ZrSn2S6 (C2/m)

The starting structure is that of SnS2 (P-3m1), with 1/3 of the Sn replaced by Zr in one ordered arrangement.

Method
The geometry is from rVV10 (our DFT code, 420 eV cutoff) under symmetry constraints. Values from the hybrid HSE06+D3(BJ) (our DFT code) and r2SCAN+D3(BJ) (our DFT code) follow a separate relaxation.

Computing times, on virtual CPUs of a shared AMD EPYC server
Method | k-points | One run
rVV10 (our DFT code) | 9×9×4 | 86 s on 1 CPU
r2SCAN+D3(BJ) (our DFT code) | 9×9×4 | 70 s on 1 CPU
HISS (our DFT code) | 5×5×2 | 59 s on 2 CPUs
HSE06+D3(BJ) (our DFT code) | 9×9×4 | 48 s on 8 CPUs
One run is the wall time to compute the 9-atom cell from scratch, at fixed geometry with those k-points, plus any analysis of its bands, orbitals and charges, which differs between methods.

The formation energy's elemental references include the S8 molecule. HSE06+D3(BJ) (our DFT code): In tests on layered crystals, this functional made a layer's own lattice about 1% too small, and put the layers about 3% too close. The geometry comes from the rVV10 functional, which tends to make lattice constants too large, by up to about 3%.

Structure
The crystal is monoclinic (C2/m). Its primitive cell in fractional coordinates:
a, b, c = 3.719, 6.895, 8.859 Å; α, β, γ = 102.95°, 90°, 105.64°
S 0.3613 0.7225 0.9733
S 0.3067 0.6134 0.3603
S 0.0251 0.0503 0.3044
S 0.9749 0.9497 0.6956
S 0.6933 0.3866 0.6397
S 0.6387 0.2775 0.0267
Zr 0 0 0
Sn 0.6657 0.3314 0.3332
Sn 0.3343 0.6686 0.6668

Properties
Property | rVV10 | HSE06+D3(BJ) | r2SCAN+D3(BJ)
Band gap (eV) | 0.30 | 1.35 | 0.97
Formation energy (eV/atom) | −0.855 | −0.991 | −0.982
Volume per atom (Å³) | 23.64 | 21.81 | 23.11
Bulk modulus (GPa) | n/a | n/a | 35
Harmonic-mean electron mass (m_e) | 0.646 | 0.650 | 0.821
Harmonic-mean hole mass (m_e) | 0.44 | 0.54 | 0.76

In rVV10 the gap is indirect; the valence edge is mainly S p; the conduction edge is mainly S p, Sn s and Zr d. BEEF-vdW in the program VASP disagrees on the volume per atom, giving 25.45 Å³.

Stability
At 0 K, rVV10 finds no imaginary vibration at the zone centre.